Crystal record: Ti2NbIr (Ama2)

This crystal was derived from Ta2NbIr (Ama2) by replacing Ta by Ti.

Method
r2SCAN: meta-GGA DFT (our DFT code), gave the structure
HSE06: hybrid DFT (our DFT code), relaxed for itself

Computing times, on virtual CPUs of a shared AMD EPYC server
Method | k-points | One run
r2SCAN (our DFT code) | 7×7×7 | 94 s on 1 CPU
r2SCAN+D3(BJ)-ATM (our DFT code) | 7×7×7 | 57 s on 1 CPU
HSE06 (our DFT code) | 6×6×6 | 2 min on 4 CPUs
One run is the wall time to compute the 8-atom cell from scratch, at fixed geometry with those k-points, plus any analysis of its bands, orbitals and charges, which differs between methods.

The resistivity is only the part that phonons cause in a perfect, ordered crystal, by the Boltzmann equation with harmonic phonons and no thermal expansion. In tests, half of 74 compounds measured 1.1 to 2 times r2SCAN's value, or 1.2 to 2.1 times PBEsol's, in part from their defects. A quarter measured more, carbides often several times as much, and a few about a third less than was computed. Spin-orbit coupling is left out, and can matter with Ir: in tests with Ta, W, Re, Ir and Pt, leaving it out put the resistivity 4 to 36% low. With a mean free path under about 3 nm a real metal's resistivity begins to saturate. That is left out, and may be why PBEsol puts titanium's and vanadium's about 25% high. Vanadium's is 60% high in r2SCAN, which makes its coupling too strong. The mean over directions is the inverse of the mean conductivity, and is near a polycrystal's value. HSE06 tends to make a metal's bands too wide and its moments too large, so a GGA is often nearer to measurement.

Structure
Orthorhombic, Ama2 (No. 40), with a = 5.094 Å, b = 7.112 Å, c = 7.085 Å
Nb 4b (1/4, 0.373, 0.122)
Ti 4a (0, 0, 0.003), 4b (1/4, 0.124, 0.373)
Ir 4b (1/4, 0.248, 0.750)

Properties
Method | Formation energy (eV/atom) | Volume per atom (Å³) | Resistivity from phonons at 300 K (mean over directions), in μΩ cm
r2SCAN | −0.601 | 16.04 | 86.7
HSE06 | −0.622 | 15.93 | n/a

It has no band gap in r2SCAN. It has none in HSE06 either. GAM in the program VASP disagrees on the formation energy, giving −0.404 eV/atom. PBEsol in our DFT code disagrees on the resistivity from phonons at 300 K (mean over directions), giving 59.3 μΩ cm.

Stability
At 0 K, r2SCAN finds no imaginary vibration in a supercell of 64 atoms.